Computed properties of Na2AlGaS4 (C2)

This crystal was derived from RbAlS2 (Ama2) by making a 1 + 1 superlattice of Al and Ga (100) planes (on the ordered crystal's own axes), then replacing Rb by Na.

Structure relaxed by PBEsol in the program GPAW. Also run on that structure: the hybrid HSE06 (VASP), TASK (VASP) and the hybrid DD-r2SCANH (VASP).

Computing times, on virtual CPUs of a shared Intel Xeon server
Method | k-points | One run
PBEsol (GPAW) | 5×5×5 | 98 s on 2 CPUs
TASK (VASP) | 5×5×5 | not given
HSE06 (VASP) | 3×3×3 | not given
DD-r2SCANH (VASP) | 3×3×3 | not given
One run is the wall time to compute the 8-atom cell from scratch, at fixed geometry with those k-points, plus any analysis of its bands, orbitals and charges, which differs between methods. One run of DD-r2SCANH (VASP) leaves out the run for its permittivity.

An atom moved by 0.9 Å as the cell relaxed, so its bonds may not be those that it was built with. The cell's proportions changed by 84% as it relaxed. The formation energy's elemental references include the S8 molecule. TASK is a meta-GGA for band gaps, whose exchange depends strongly on the kinetic energy density, with LDA correlation. DD-r2SCANH is a dielectric-dependent global hybrid on r2SCAN, whose share of exact exchange is 1/ε∞. By the cell's electronic permittivity in PBEsol, 1/ε∞ is 21.3%.

Monoclinic, C2 (No. 5), with a = 12.900 Å, b = 4.406 Å, c = 6.097 Å, β = 103.5°
Ga 2a (0, 0.357, 0)
Al 2b (0, 0.351, 1/2)
S 4c (0.1088, 0.590, 0.309), 4c (0.1094, 0.120, 0.801)
Na 4c (0.2477, 0.102, 0.248)

Na has 6 S at 2.87 to 2.99 Å; Al has 4 S at 2.28 Å; Ga has 4 S at 2.31 Å.

Property | Method and value
Band gap (eV) | PBEsol gives 2.71, HSE06 gives 3.95, TASK gives 4.29, DD-r2SCANH gives 4.72
Formation energy (eV/atom) | PBEsol gives −1.047
Volume per atom (Å³) | PBEsol gives 21.06
Bulk modulus (GPa) | PBEsol gives 30
Harmonic-mean electron mass (m_e) | PBEsol gives 0.354, TASK gives 0.847
Shear modulus (GPa) | PBEsol gives 19

In PBEsol the gap is direct; the valence edge is mainly S p; the conduction edge is mainly Ga s and S s. PBEsol in the program VASP has no result, as it relaxes the parent to another structure. r2SCAN in the program VASP has no result, as it relaxes the crystal to another structure.

At 0 K, PBEsol finds no imaginary vibration at the zone centre.